Relaxed structures: Cu3VO4

A uniaxial stress strained Cu3VO4 along [100]. Positive strain is tensile. Indices refer to the conventional cell of the ordered crystal (I-42m). The atoms and the rest of the lattice relaxed, so that the only stress is the imposed one.

Cu3VO4 (I-42m), unstable to distortion according to a learned potential, relaxed in PBE (VASP):
{"group": "I-42m", "cell": {"a": 4.591, "c": 9.052}, "sites": [["Cu", "2b", 0, 0, 0.5], ["Cu", "4d", 0, 0.5, 0.25], ["O", "8i", 0.2237, 0.2237, 0.1132], ["V", "2a", 0, 0, 0]]}

Cu3VO4 (I-42m), +1% uniaxial strain along [100], relaxed in PBE (VASP):
{"group": "I222", "cell": {"a": 4.556, "b": 4.637, "c": 9.033}, "sites": [["Cu", "2c", 0, 0, 0.5], ["Cu", "4j", 0, 0.5, 0.2459], ["O", "8k", 0.2257, 0.2216, 0.8867], ["V", "2a", 0, 0, 0]]}

Cu3VO4 (I-42m), +2% uniaxial strain along [100], relaxed in PBE (VASP):
{"group": "I222", "cell": {"a": 4.526, "b": 4.683, "c": 9.003}, "sites": [["Cu", "2c", 0, 0, 0.5], ["Cu", "4j", 0, 0.5, 0.242], ["O", "8k", 0.2275, 0.2195, 0.8866], ["V", "2a", 0, 0, 0]]}

Cu3VO4 (I-42m), +3% uniaxial strain along [100], relaxed in PBE (VASP):
{"group": "I222", "cell": {"a": 4.496, "b": 4.729, "c": 8.967}, "sites": [["Cu", "2c", 0, 0, 0.5], ["Cu", "4j", 0, 0.5, 0.2378], ["O", "8k", 0.2293, 0.2174, 0.8863], ["V", "2a", 0, 0, 0]]}

Cu3VO4 (I-42m), +3% uniaxial strain along [100], other dimensions held, relaxed in PBE (VASP):
{"group": "I222", "cell": {"a": 4.591, "b": 4.729, "c": 9.052}, "sites": [["Cu", "2c", 0, 0, 0.5], ["Cu", "4j", 0, 0.5, 0.2435], ["O", "8k", 0.2245, 0.219, 0.8873], ["V", "2a", 0, 0, 0]]}
